Relaxed structures: Sn3PtS7Se

One point defect at a time was put into Sn3PtS7Se: S vacancy (site 3 of 3); Pt-on-Sn antisite. The perfect cell has 24 atoms. Its lattice was held, and the atoms relaxed.

A neutral S vacancy (site 3 of 3) in Sn3PtS7Se (R3m), 24-atom cell, relaxed in r2SCAN (our DFT code):
23
Lattice="0 -3.7178 -6.4394 0 -3.7178 6.4394 -11.7639 0 4.2929" pbc="T T T"
Sn -3.6 -3.625 -4.183
S -5.172 -3.756 -2.124
Pt -0.732 -3.729 -2.14
Sn -3.6 -1.908 -1.208
Sn -3.696 -5.626 -1.045
S -2.207 -3.751 -0.138
S -11.148 -3.714 0.237
S -5.23 -5.903 1.026
Sn -9.494 -5.569 0.981
Sn -9.56 -1.829 1.056
Se -7.916 -3.691 2.131
S -11.085 -5.369 3.1
S -11.148 -2.062 3.098
S -2.078 -5.67 3.273
S -2.207 -1.756 3.318
Sn -9.494 -3.634 4.333
S -5.23 -3.84 4.599
S -8.394 -1.597 5.215
S -7.998 -5.389 5.481
S -11.026 -3.708 6.434
Se -2.086 -3.857 6.52
Pt -6.578 -3.82 6.498
S -7.998 -3.724 8.366

A neutral S vacancy (site 3 of 3) in Sn3PtS7Se (R3m), 24-atom cell, relaxed in PBEsol (VASP):
23
Lattice="0 -3.692 -6.3948 0 -3.692 6.3948 -11.6891 0 4.2632" pbc="T T T"
Sn -3.605 -3.59 -4.179
S -5.173 -3.711 -2.121
Pt -0.741 -3.698 -2.128
Sn -3.605 -1.868 -1.197
Sn -3.668 -5.566 -1.05
S -2.169 -3.707 -0.147
S -11.079 -3.701 0.225
S -5.223 -5.81 1.001
Sn -9.447 -5.555 0.999
Sn -9.488 -1.842 1.064
Se -7.834 -3.703 2.138
S -11.051 -5.35 3.089
S -11.079 -2.045 3.092
S -2.056 -5.626 3.248
S -2.169 -1.726 3.284
Sn -9.447 -3.642 4.311
S -5.223 -3.772 4.531
S -8.274 -1.645 5.213
S -7.919 -5.375 5.453
Pt -6.549 -3.756 6.432
S -10.979 -3.705 6.402
Se -2.041 -3.809 6.462
S -7.919 -3.718 8.323

A neutral Pt-on-Sn antisite in Sn3PtS7Se (R3m), 24-atom cell, relaxed in r2SCAN (our DFT code):
24
Lattice="0 -3.7178 -6.4394 0 -3.7178 6.4394 -11.7639 0 4.2929" pbc="T T T"
Sn -3.685 -3.714 -4.283
Pt -0.732 -3.693 -2.161
S -5.158 -3.719 -2.146
Sn -3.686 -5.562 -1.082
Sn -3.685 -1.865 -1.082
S -2.124 -3.703 -0.199
S -11.007 -3.599 0.244
S -5.253 -5.754 0.98
S -5.225 -1.706 0.985
Sn -9.58 -5.6 1.067
Pt -9.564 -1.853 1.07
Se -8.056 -3.604 2.081
S -11.007 -2.01 2.995
S -11.139 -5.406 3.121
S -2.146 -5.719 3.302
S -2.124 -1.679 3.307
Sn -9.58 -3.724 4.316
S -5.253 -3.726 4.493
S -8.015 -2.029 5.465
S -8.122 -5.432 5.592
Se -2.066 -3.712 6.436
S -10.96 -3.84 6.51
Pt -6.642 -3.738 6.451
S -8.122 -3.841 8.347

A neutral Pt-on-Sn antisite in Sn3PtS7Se (R3m), 24-atom cell, relaxed in PBEsol (VASP):
24
Lattice="0 -3.692 -6.3948 0 -3.692 6.3948 -11.6891 0 4.2632" pbc="T T T"
Sn -3.661 -3.687 -4.255
S -5.15 -3.692 -2.132
Pt -0.73 -3.667 -2.146
Sn -3.663 -5.523 -1.075
Sn -3.661 -1.85 -1.074
S -2.096 -3.677 -0.193
S -10.944 -3.566 0.242
S -5.237 -5.708 0.975
S -5.21 -1.699 0.981
Sn -9.519 -5.561 1.061
Pt -9.504 -1.84 1.063
Se -7.982 -3.571 2.062
S -10.944 -1.993 2.967
S -11.089 -5.376 3.104
S -2.117 -5.672 3.275
S -2.096 -1.672 3.281
Sn -9.519 -3.7 4.286
S -5.237 -3.698 4.456
S -7.949 -2.008 5.422
S -8.064 -5.399 5.562
Pt -6.6 -3.712 6.406
Se -2.018 -3.684 6.39
S -10.903 -3.828 6.474
S -8.064 -3.825 8.29
